Computed properties of Ba2Mg2PBiO (Cm)

This crystal was derived from Ba2Zn2PAsO (Cm) by replacing As by Sb, then replacing Sb by Bi, then replacing Zn by Mg.

We optimised the atoms and lattice with plane-wave r2SCAN in VASP, keeping the symmetry. We then ran the hybrid r2SCAN0 (VASP) on the result. For comparison we relaxed it with PBEsol (GPAW).

Computing times, on virtual CPUs of a shared Intel Xeon server
Method | k-points | One run
r2SCAN (VASP) | 10×10×6 | not given
r2SCAN (GPAW) | 10×10×6 | 35 min on 8 CPUs
PBEsol (GPAW) | 10×10×6 | 14 min on 8 CPUs
r2SCAN0 (VASP) | 4×4×2 | not given
One run is the wall time to compute the 7-atom cell from scratch, at fixed geometry with those k-points, plus any analysis of its bands, orbitals and charges, which differs between methods. Semilocal runs correct the energies, forces and stresses of r2SCAN0 (VASP) for a coarse k-mesh, and a single run's time leaves them out.

Spin-orbit coupling is left out of the properties listed below, though the crystal holds Bi. The formation energy's elemental references include orthorhombic P. r2SCAN0 is a global hybrid on r2SCAN. r2SCAN0 typically makes a semiconductor's gap 0.7 eV too wide.

The crystal is monoclinic (Cm). Its primitive cell in JSON:
{"lattice_angstrom": [[6.2447, -2.2064, -0.0213], [6.2447, 2.2065, -0.0213], [-4.1214, 0.0, 6.6395]], "species": ["O", "P", "Mg", "Mg", "Bi", "Ba", "Ba"], "fractional": [[0.5385, 0.5385, 0.2545], [0.742, 0.742, 0.0207], [0.3644, 0.3644, 0.1977], [0.7176, 0.7176, 0.3347], [0.3636, 0.3636, 0.577], [0.9996, 0.9996, 0.0104], [0.1026, 0.1026, 0.6161]]}

Property | Method and value
Band gap (eV) | r2SCAN gives 1.11, r2SCAN0 gives 2.22, PBEsol gives 0.67
Formation energy (eV/atom) | r2SCAN gives −1.541, PBEsol gives −1.345
Volume per atom (Å³) | r2SCAN gives 26.08, PBEsol gives 25.47
Harmonic-mean electron mass (m_e) | r2SCAN gives 0.336

In r2SCAN the gap is direct; the valence edge is mainly Bi p; the conduction edge is mainly Ba d. The machine-learned potential SevenNet-0 disagrees on the volume per atom, giving 28.21 Å³.

At 0 K, the machine-learned potential SevenNet-0 finds no imaginary vibration in a supercell of 56 atoms.